Relaxed structures: TiPdGe

The amount of Nb in TiPdGe was varied, by putting it in place of one Pd atom in cells of 54, 27 and 18 atoms. In each cell the atoms and the lattice relaxed.

TiPdGe (P-62m), relaxed in HISS+SOC:
{"group": "P-62m", "cell": {"a": 6.579, "c": 3.663}, "sites": [["Ge", "1a", 0, 0, 0], ["Ge", "2d", "1/3", "2/3", 0.5], ["Pd", "3g", 0, 0.7388, 0.5], ["Ti", "3f", 0, 0.4111, 0]]}

Nb substituting for Pd in TiPdGe (P-62m), 5.56% Nb, relaxed in r2SCAN:
54
Lattice="3.3477 -5.7808 -7.252 -6.6971 0 -7.2534 3.3477 5.7808 -7.252" pbc="T T T"
Ti 2.731 0 -18.253
Ge 0.151 0 -18.189
Ti -1.365 -2.403 -18.096
Ti -1.365 2.403 -18.096
Pd -1.723 0 -16.481
Pd 0.868 -1.516 -16.314
Pd 0.868 1.516 -16.314
Pd -2.47 -4.285 -16.074
Pd -2.47 4.285 -16.074
Ti -1.345 -2.295 -14.518
Ge 0.084 0 -14.492
Ti 2.839 0 -14.527
Ge 6.245 0 -14.535
Ti -1.345 2.295 -14.518
Pd -2.52 -4.289 -12.933
Pd -2.52 4.289 -12.933
Pd -1.769 0 -12.78
Ge -0.029 -3.811 -12.701
Ge -3.359 -1.929 -12.715
Ge 3.342 -1.901 -12.676
Ge -3.359 1.929 -12.715
Ge 3.342 1.901 -12.676
Ge -0.029 3.811 -12.701
Pd 0.873 -1.475 -12.561
Pd 0.873 1.475 -12.561
Pd 4.918 0 -12.427
Ti 2.011 -3.461 -10.925
Ti -1.443 -2.416 -10.905
Ti 2.652 0 -10.861
Ti -1.443 2.416 -10.905
Ti 2.011 3.461 -10.925
Ti -3.798 0 -10.814
Ge -0.295 0 -10.809
Pd 0.862 -1.526 -9.212
Pd 0.862 1.526 -9.212
Ge -0.033 -3.86 -9.107
Ge 3.352 -1.941 -9.091
Ge 3.352 1.941 -9.091
Ge -0.033 3.86 -9.107
Ge -3.34 -1.936 -9.019
Ge -3.34 1.936 -9.019
Pd -1.758 0 -8.695
Ti 1.892 -3.343 -7.287
Ge 0.26 0 -7.267
Ti 2.832 0 -7.329
Ti 1.892 3.343 -7.287
Ti -1.371 -2.368 -7.181
Ti -4.001 0 -7.179
Ti -1.371 2.368 -7.181
Pd 0.891 -1.563 -5.404
Nb -1.59 0 -5.419
Pd 0.891 1.563 -5.404
Ge 0.301 0 -3.55
Pd -1.762 0 -2.159

Nb substituting for Pd in TiPdGe (P-62m), 5.56% Nb, relaxed in PBEsol:
54
Lattice="3.3382 -5.7509 -7.1614 -6.6731 0 -7.1604 3.3382 5.7509 -7.1614" pbc="T T T"
Ge 0.175 0 -17.965
Ti 2.729 0 -18.029
Ti -1.351 -2.407 -17.866
Ti -1.351 2.407 -17.866
Pd -1.702 0 -16.292
Pd 0.871 -1.498 -16.092
Pd 0.871 1.498 -16.092
Pd -2.457 -4.267 -15.851
Pd -2.457 4.267 -15.851
Ti -1.329 -2.268 -14.329
Ge 0.129 0 -14.275
Ti 2.866 0 -14.338
Ge 6.193 0 -14.346
Ti -1.329 2.268 -14.329
Pd -2.511 -4.265 -12.788
Pd -2.511 4.265 -12.788
Pd -1.762 0 -12.664
Ge -3.35 -1.917 -12.567
Ge -3.35 1.917 -12.567
Ge -0.02 -3.791 -12.539
Ge 3.341 -1.903 -12.51
Ge 3.341 1.903 -12.51
Ge -0.02 3.791 -12.539
Pd 0.873 -1.463 -12.329
Pd 0.873 1.463 -12.329
Pd 4.901 0 -12.241
Ti 2.032 -3.46 -10.785
Ti -1.466 -2.42 -10.77
Ti -1.466 2.42 -10.77
Ti 2.032 3.46 -10.785
Ti -3.766 0 -10.678
Ge -0.379 0 -10.667
Ti 2.652 0 -10.716
Pd 0.865 -1.515 -9.159
Pd 0.865 1.515 -9.159
Ge -0.033 -3.839 -9.004
Ge 3.352 -1.935 -8.977
Ge 3.352 1.935 -8.977
Ge -0.033 3.839 -9.004
Ge -3.331 -1.932 -8.891
Ge -3.331 1.932 -8.891
Pd -1.771 0 -8.576
Ti 2.811 0 -7.253
Ti 1.876 -3.313 -7.209
Ge 0.256 0 -7.214
Ti 1.876 3.313 -7.209
Ti -1.361 -2.365 -7.085
Ti -3.996 0 -7.08
Ti -1.361 2.365 -7.085
Pd 0.894 -1.532 -5.353
Nb -1.581 0 -5.355
Pd 0.894 1.532 -5.353
Ge 0.31 0 -3.494
Pd -1.76 0 -2.137

Nb substituting for Pd in TiPdGe (P-62m), 5.56% Nb, relaxed in HSE06:
54
Lattice="3.3418 -5.7784 -7.203 -6.6914 0 -7.2072 3.3418 5.7784 -7.203" pbc="T T T"
Ge 0.129 0 -18.058
Ti 2.711 0 -18.125
Ti -1.368 -2.395 -17.981
Ti -1.368 2.395 -17.981
Pd -1.73 0 -16.343
Pd 0.867 -1.524 -16.202
Pd 0.867 1.524 -16.202
Pd -2.467 -4.276 -15.99
Pd -2.467 4.276 -15.99
Ti -1.342 -2.301 -14.421
Ge 0.088 0 -14.387
Ti 2.816 0 -14.436
Ge 6.267 0 -14.444
Ti -1.342 2.301 -14.421
Pd -2.515 -4.282 -12.832
Pd -2.515 4.282 -12.832
Pd -1.775 0 -12.697
Ge -0.031 -3.813 -12.616
Ge -3.364 -1.929 -12.637
Ge 3.337 -1.894 -12.592
Ge -3.364 1.929 -12.637
Ge 3.337 1.894 -12.592
Ge -0.031 3.813 -12.616
Pd 0.871 -1.483 -12.462
Pd 0.871 1.483 -12.462
Pd 4.909 0 -12.361
Ti 2.008 -3.459 -10.847
Ti -1.445 -2.416 -10.834
Ti -3.806 0 -10.755
Ti 2.66 0 -10.788
Ti -1.445 2.416 -10.834
Ti 2.008 3.459 -10.847
Ge -0.304 0 -10.736
Pd 0.858 -1.527 -9.158
Pd 0.858 1.527 -9.158
Ge -0.031 -3.86 -9.048
Ge -3.337 -1.932 -8.966
Ge 3.346 -1.938 -9.025
Ge -3.337 1.932 -8.966
Ge 3.346 1.938 -9.025
Ge -0.031 3.86 -9.048
Pd -1.759 0 -8.629
Ti 2.813 0 -7.272
Ti 1.89 -3.359 -7.237
Ge 0.256 0 -7.214
Ti 1.89 3.359 -7.237
Ti -1.372 -2.371 -7.139
Ti -3.999 0 -7.133
Ti -1.372 2.371 -7.139
Pd 0.883 -1.573 -5.373
Nb -1.598 0 -5.385
Pd 0.883 1.573 -5.373
Ge 0.294 0 -3.541
Pd -1.761 0 -2.146

Nb substituting for Pd in TiPdGe (P-62m), 11.1% Nb, relaxed in r2SCAN:
27
Lattice="3.3745 -5.8187 -3.5787 -6.7576 0 -3.5855 3.3745 5.8187 -3.5787" pbc="T T T"
Pd 0.83 -1.506 -8.678
Pd 0.83 1.506 -8.678
Ge -0.545 0 -7.178
Ti 2.684 0 -7.237
Ti -1.501 -2.457 -7.103
Ti -1.501 2.457 -7.103
Pd 4.937 0 -5.773
Pd 0.872 -1.488 -5.657
Pd 0.872 1.488 -5.657
Ge -0.023 -3.838 -5.353
Ge 3.369 -1.921 -5.41
Ge 3.369 1.921 -5.41
Ge -0.023 3.838 -5.353
Ge -3.418 -1.949 -5.318
Ge -3.418 1.949 -5.318
Pd -1.783 0 -5.01
Ti 1.991 -3.428 -3.67
Ge 0.336 0 -3.655
Ti 1.991 3.428 -3.67
Ti 2.984 0 -3.583
Ti -1.324 -2.299 -3.541
Ge -6.524 0 -3.533
Ti -1.324 2.299 -3.541
Ti -3.969 0 -3.442
Pd 0.893 -1.579 -1.8
Nb -1.605 0 -1.814
Pd 0.893 1.579 -1.8

Nb substituting for Pd in TiPdGe (P-62m), 11.1% Nb, relaxed in PBEsol:
27
Lattice="3.3632 -5.7954 -3.5308 -6.7324 0 -3.5351 3.3632 5.7954 -3.5308" pbc="T T T"
Pd 0.835 -1.51 -8.562
Pd 0.835 1.51 -8.562
Ge -0.518 0 -7.079
Ti 2.677 0 -7.145
Ti -1.502 -2.434 -7.008
Ti -1.502 2.434 -7.008
Pd 4.912 0 -5.676
Pd 0.878 -1.488 -5.578
Pd 0.878 1.488 -5.578
Ge -0.017 -3.821 -5.284
Ge 3.362 -1.922 -5.346
Ge 3.362 1.922 -5.346
Ge -0.017 3.821 -5.284
Ge -3.409 -1.939 -5.237
Ge -3.409 1.939 -5.237
Pd -1.789 0 -4.954
Ti 1.997 -3.416 -3.613
Ge 0.32 0 -3.616
Ti 1.997 3.416 -3.613
Ti -1.313 -2.281 -3.498
Ge -6.509 0 -3.469
Ti 2.96 0 -3.537
Ti -1.313 2.281 -3.498
Ti -3.963 0 -3.392
Pd 0.89 -1.557 -1.775
Nb -1.606 0 -1.787
Pd 0.89 1.557 -1.775

Nb substituting for Pd in TiPdGe (P-62m), 11.1% Nb, relaxed in HSE06:
27
Lattice="3.3708 -5.8135 -3.5613 -6.7416 0 -3.56 3.3708 5.8135 -3.5613" pbc="T T T"
Pd 0.836 -1.511 -8.641
Pd 0.836 1.511 -8.641
Ti 2.683 0 -7.194
Ti -1.49 -2.449 -7.061
Ge -0.512 0 -7.136
Ti -1.49 2.449 -7.061
Pd 4.937 0 -5.749
Pd 0.881 -1.495 -5.613
Pd 0.881 1.495 -5.613
Ge 3.372 -1.911 -5.381
Ge 3.372 1.911 -5.381
Ge -0.018 -3.837 -5.32
Ge -3.411 -1.943 -5.284
Ge -3.411 1.943 -5.284
Ge -0.018 3.837 -5.32
Pd -1.779 0 -4.989
Ti 1.993 -3.424 -3.647
Ge 0.33 0 -3.628
Ti 2.962 0 -3.564
Ti 1.993 3.424 -3.647
Ti -1.32 -2.3 -3.522
Ge -6.51 0 -3.519
Ti -1.32 2.3 -3.522
Ti -3.963 0 -3.423
Pd 0.887 -1.588 -1.792
Nb -1.608 0 -1.809
Pd 0.887 1.588 -1.792

Nb substituting for Pd in TiPdGe (P-62m), 16.7% Nb, relaxed in r2SCAN:
18
Lattice="6.7965 0 -0.0001 -3.3982 5.8701 0.0001 -0.0002 0 7.0998" pbc="T T T"
Ti 2.802 0 0.034
Ti 5.385 2.341 0.02
Ti 1.987 3.529 0.02
Nb 5.114 0 1.776
Pd 0.855 1.585 1.775
Ge 3.336 1.964 1.775
Ge -0.062 3.906 1.775
Pd 4.253 4.285 1.775
Ti 2.801 0 3.515
Ti 5.385 2.342 3.53
Ti 1.987 3.528 3.53
Ge 0.115 0 3.596
Pd 5.023 0 5.321
Pd 0.877 1.614 5.326
Ge 3.364 1.936 5.325
Ge -0.034 3.935 5.325
Pd 4.275 4.256 5.326
Ge 0.112 0 7.054

Nb substituting for Pd in TiPdGe (P-62m), 16.7% Nb, relaxed in PBEsol:
18
Lattice="6.7776 0 -0.0002 -3.3888 5.8614 0.0001 -0.0002 0 6.9747" pbc="T T T"
Ti 2.787 0 0.035
Ti 5.376 2.327 0.019
Ti 1.987 3.534 0.019
Nb 5.091 0 1.745
Pd 0.851 1.581 1.743
Ge 3.327 1.963 1.744
Ge -0.061 3.899 1.744
Pd 4.24 4.28 1.743
Ge 0.113 0 3.54
Ti 2.787 0 3.453
Ti 5.376 2.328 3.468
Ti 1.987 3.533 3.469
Pd 4.995 0 5.227
Pd 0.884 1.619 5.232
Ge 3.354 1.935 5.231
Ge -0.034 3.926 5.231
Pd 4.273 4.242 5.232
Ge 0.109 0 6.922
